Relaxed structures: SnZnO2

In SnZnO2, every Zn atom was replaced by Mg or Cd. Each began in the structure of SnZnO2, and the atoms and the lattice relaxed within its symmetry.

SnZnO2 (P4mm), unstable to distortion according to a learned potential, relaxed in optB88-vdW (SIESTA):
{"group": "P4mm", "cell": {"a": 3.911, "c": 4.347}, "sites": [["O", "2c", 0, 0.5, 0.0356], ["Sn", "1b", 0.5, 0.5, 0.7712], ["Zn", "1a", 0, 0, 0.1577]]}

SnMgO2 (P4mm), unstable to distortion according to a learned potential, relaxed in optB88-vdW (SIESTA):
{"group": "P4mm", "cell": {"a": 3.912, "c": 4.632}, "sites": [["Mg", "1a", 0, 0, 0.1417], ["O", "2c", 0, 0.5, 0.0336], ["Sn", "1b", 0.5, 0.5, 0.791]]}

SnCdO2 (P4mm), unstable to distortion according to a learned potential, relaxed in optB88-vdW (SIESTA) (doubtful: it relaxed to a cell whose proportions differ from the given one's by over 8%):
{"group": "P4mm", "cell": {"a": 4.053, "c": 4.2}, "sites": [["Cd", "1a", 0, 0, 0.2272], ["O", "2c", 0, 0.5, 0.0052], ["Sn", "1b", 0.5, 0.5, 0.7624]]}

SnCdO2 (P4mm), held on the lattice of SnZnO2, relaxed in r2SCAN+D3(BJ) (VASP) (doubtful):
{"group": "P4mm", "cell": {"a": 3.83, "c": 4.555}, "sites": [["Cd", "1a", 0, 0, 0.2427], ["O", "2c", 0, 0.5, 0.9907], ["Sn", "1b", 0.5, 0.5, 0.7759]]}

SnCdO2 (P4mm), held on the lattice of SnZnO2, relaxed in optB88-vdW (SIESTA):
{"group": "P4mm", "cell": {"a": 3.91, "c": 4.346}, "sites": [["Cd", "1a", 0, 0, 0.2439], ["O", "2c", 0, 0.5, 0.9987], ["Sn", "1b", 0.5, 0.5, 0.7587]]}
